Relaxed structures: Sn3SiC4

Biaxial strain was applied to Sn3SiC4 in the (001) plane. Positive strain is tensile. Indices refer to the conventional cell of the ordered crystal (P-43m). The atoms and the rest of the lattice relaxed, so that the only stress is the imposed one.

Sn3SiC4 (P-43m), -1.6% biaxial strain in the (001) plane, relaxed in LDA:
{"group": "P-42m", "cell": {"a": 4.745, "c": 4.89}, "sites": [["C", "4n", 0.2289, 0.2289, 0.7295], ["Si", "1c", 0, 0, 0.5], ["Sn", "1b", 0.5, 0.5, 0.5], ["Sn", "2e", 0, 0.5, 0]]}

Sn3SiC4 (P-43m), -0.8% biaxial strain in the (001) plane, relaxed in LDA:
{"group": "P-42m", "cell": {"a": 4.783, "c": 4.857}, "sites": [["C", "4n", 0.2291, 0.2291, 0.7293], ["Si", "1c", 0, 0, 0.5], ["Sn", "1b", 0.5, 0.5, 0.5], ["Sn", "2e", 0, 0.5, 0]]}

Sn3SiC4 (P-43m), +0.8% biaxial strain in the (001) plane, relaxed in LDA:
{"group": "P-42m", "cell": {"a": 4.861, "c": 4.787}, "sites": [["C", "4n", 0.2293, 0.2293, 0.729], ["Si", "1c", 0, 0, 0.5], ["Sn", "1b", 0.5, 0.5, 0.5], ["Sn", "2e", 0, 0.5, 0]]}

Sn3SiC4 (P-43m), +1.6% biaxial strain in the (001) plane, relaxed in LDA:
{"group": "P-42m", "cell": {"a": 4.899, "c": 4.751}, "sites": [["C", "4n", 0.2294, 0.2294, 0.7289], ["Si", "1c", 0, 0, 0.5], ["Sn", "1b", 0.5, 0.5, 0.5], ["Sn", "2e", 0, 0.5, 0]]}

Sn3SiC4 (P-43m), +1.6% biaxial strain in the (001) plane, other dimensions held, relaxed in LDA:
{"group": "P-42m", "cell": {"a": 4.899, "c": 4.822}, "sites": [["C", "4n", 0.2294, 0.2294, 0.7291], ["Si", "1c", 0, 0, 0.5], ["Sn", "1b", 0.5, 0.5, 0.5], ["Sn", "2e", 0, 0.5, 0]]}
